Relaxed structures: HgIn2Te4

In HgIn2Te4, a fraction x of the In atoms was replaced by Ga. Every composition used one cell of 7 atoms with 2 of these sites, and the atoms and the lattice relaxed.

HgIn2Te4 (I-42m), relaxed in r2SCAN (our DFT code):
{"group": "I-42m", "cell": {"a": 6.269, "c": 12.833}, "sites": [["Hg", "2b", 0, 0, 0.5], ["In", "4d", 0, 0.5, 0.25], ["Te", "8i", 0.2238, 0.2238, 0.8851]]}

HgIn2Te4 (I-42m), relaxed in PBEsol (our DFT code):
{"group": "I-42m", "cell": {"a": 6.18, "c": 12.54}, "sites": [["Hg", "2b", 0, 0, 0.5], ["In", "4d", 0, 0.5, 0.25], ["Te", "8i", 0.2171, 0.2171, 0.8893]]}

HgIn2Te4 (I-42m), relaxed in AM05 (VASP):
{"group": "I-42m", "cell": {"a": 6.226, "c": 12.714}, "sites": [["Hg", "2b", 0, 0, 0.5], ["In", "4d", 0, 0.5, 0.25], ["Te", "8i", 0.2211, 0.2211, 0.887]]}

HgIn2Te4 (I-42m), relaxed in SCAN (VASP):
{"group": "I-42m", "cell": {"a": 6.221, "c": 12.712}, "sites": [["Hg", "2b", 0, 0, 0.5], ["In", "4d", 0, 0.5, 0.25], ["Te", "8i", 0.224, 0.224, 0.1132]]}

HgIn2Te4 (I-42m), relaxed in WC (SIESTA):
{"group": "I-42m", "cell": {"a": 6.208, "c": 12.501}, "sites": [["Hg", "2b", 0, 0, 0.5], ["In", "4d", 0, 0.5, 0.25], ["Te", "8i", 0.2149, 0.2149, 0.891]]}

HgInGaTe4 (I-4), relaxed in r2SCAN (our DFT code):
{"group": "I-4", "cell": {"a": 6.138, "c": 12.681}, "sites": [["Ga", "2b", 0, 0, 0.5], ["Hg", "2c", 0, 0.5, 0.25], ["In", "2a", 0, 0, 0], ["Te", "8g", 0.2093, 0.7357, 0.6304]]}

HgInGaTe4 (I-4), relaxed in PBEsol (our DFT code):
{"group": "I-4", "cell": {"a": 6.066, "c": 12.376}, "sites": [["Ga", "2b", 0, 0, 0.5], ["Hg", "2c", 0, 0.5, 0.25], ["In", "2a", 0, 0, 0], ["Te", "8g", 0.2034, 0.7294, 0.6345]]}

HgInGaTe4 (I-4), relaxed in AM05 (VASP):
{"group": "I-4", "cell": {"a": 6.101, "c": 12.563}, "sites": [["Ga", "2b", 0, 0, 0.5], ["Hg", "2c", 0, 0.5, 0.25], ["In", "2a", 0, 0, 0], ["Te", "8g", 0.2069, 0.2673, 0.6323]]}

HgInGaTe4 (I-4), relaxed in SCAN (VASP):
{"group": "I-4", "cell": {"a": 6.099, "c": 12.563}, "sites": [["Ga", "2b", 0, 0, 0.5], ["Hg", "2c", 0, 0.5, 0.25], ["In", "2a", 0, 0, 0], ["Te", "8g", 0.2099, 0.7355, 0.6323]]}

HgInGaTe4 (I-4), relaxed in WC (SIESTA):
{"group": "I-4", "cell": {"a": 6.107, "c": 12.321}, "sites": [["Ga", "2b", 0, 0, 0.5], ["Hg", "2c", 0, 0.5, 0.25], ["In", "2a", 0, 0, 0], ["Te", "8g", 0.202, 0.7272, 0.6362]]}

HgGa2Te4 (I-42m), relaxed in r2SCAN (our DFT code):
{"group": "I-42m", "cell": {"a": 5.992, "c": 12.638}, "sites": [["Ga", "4d", 0, 0.5, 0.25], ["Hg", "2b", 0, 0, 0.5], ["Te", "8i", 0.2218, 0.2218, 0.1243]]}

HgGa2Te4 (I-42m), relaxed in PBEsol (our DFT code):
{"group": "I-42m", "cell": {"a": 5.938, "c": 12.313}, "sites": [["Ga", "4d", 0, 0.5, 0.25], ["Hg", "2b", 0, 0, 0.5], ["Te", "8i", 0.216, 0.216, 0.8796]]}
